Relaxed structures: Ge3N4

In Ge3N4, one N atom in 16 (site 1 of 2) was replaced by C, O or S. All runs used one cell of 28 atoms, in which the atoms and the lattice relaxed.

C substituting for N (site 1 of 2) in Ge3N4 (P63/m), 1 in 16, spin-polarized, relaxed in PBE (VASP):
28
Lattice="0 0 -6.2533 -4.0991 -7.059 0 -8.1552 -0.0249 0" pbc="T T T"
Ge -6.758 -5.873 -5.235
Ge -9.907 -5.416 -5.235
N -8.201 -4.718 -5.235
C -5.214 -4.744 -5.235
Ge -7.918 -2.887 -5.235
N -1.469 -2.116 -5.235
N -5.594 -0.215 -5.235
N -6.718 -6.879 -3.664
N -10.761 -4.928 -3.661
N -7.028 -2.375 -3.678
Ge -2.362 -1.661 -3.666
Ge -5.547 -1.224 -3.671
Ge -4.331 -4.19 -3.645
N -4.079 -2.351 -3.65
Ge -6.683 -5.859 -2.109
Ge -9.869 -5.423 -2.109
N -8.151 -4.726 -2.109
N -5.187 -4.747 -2.109
Ge -7.895 -2.893 -2.109
N -1.451 -2.124 -2.109
N -5.614 -0.219 -2.109
N -6.718 -6.879 -0.553
N -10.761 -4.928 -0.556
Ge -4.331 -4.19 -0.572
N -4.079 -2.351 -0.567
Ge -2.362 -1.661 -0.551
N -7.028 -2.375 -0.539
Ge -5.547 -1.224 -0.546

O substituting for N (site 1 of 2) in Ge3N4 (P63/m), 1 in 16, relaxed in PBE (VASP):
28
Lattice="0 0 -6.2725 -4.0898 -7.0734 0 -8.1696 -0.0057 0" pbc="T T T"
Ge -6.803 -5.908 -5.251
Ge -9.915 -5.409 -5.251
O -5.246 -4.762 -5.251
N -8.197 -4.701 -5.251
Ge -7.919 -2.861 -5.251
N -1.466 -2.127 -5.251
N -5.558 -0.195 -5.251
N -6.666 -6.88 -3.677
N -10.794 -4.953 -3.677
N -7.042 -2.346 -3.689
N -4.08 -2.348 -3.682
Ge -2.351 -1.662 -3.676
Ge -5.553 -1.212 -3.683
Ge -4.327 -4.183 -3.647
Ge -6.696 -5.856 -2.115
Ge -9.883 -5.43 -2.115
N -8.161 -4.722 -2.115
N -5.213 -4.728 -2.115
Ge -7.899 -2.882 -2.115
N -1.453 -2.146 -2.115
N -5.593 -0.212 -2.115
N -6.666 -6.88 -0.553
N -10.794 -4.953 -0.553
Ge -4.327 -4.183 -0.583
Ge -2.351 -1.662 -0.554
N -7.042 -2.346 -0.541
N -4.08 -2.348 -0.548
Ge -5.553 -1.212 -0.547

S substituting for N (site 1 of 2) in Ge3N4 (P63/m), 1 in 16, relaxed in PBE (VASP):
28
Lattice="0 0 -6.3864 -4.1475 -6.9656 0 -8.3547 0.0351 0" pbc="T T T"
Ge -7.561 -6.119 -5.347
S -5.186 -5.244 -5.347
Ge -10.218 -5.15 -5.347
N -8.467 -4.534 -5.347
Ge -8.077 -2.714 -5.347
N -1.481 -2.049 -5.347
N -5.39 -0.061 -5.347
N -7.176 -2.186 -3.775
N -6.971 -6.794 -3.694
N -10.948 -4.765 -3.674
N -4.142 -2.325 -3.749
Ge -2.382 -1.642 -3.734
Ge -5.601 -1.156 -3.733
Ge -4.329 -4.145 -3.632
Ge -6.859 -5.738 -2.153
Ge -9.993 -5.258 -2.153
N -5.273 -4.708 -2.153
N -8.278 -4.544 -2.153
Ge -8.041 -2.692 -2.153
N -1.439 -2.03 -2.153
N -5.668 -0.158 -2.153
Ge -4.329 -4.145 -0.675
N -6.971 -6.794 -0.613
N -10.948 -4.765 -0.633
N -4.142 -2.325 -0.558
Ge -2.382 -1.642 -0.573
Ge -5.601 -1.156 -0.574
N -7.176 -2.186 -0.532
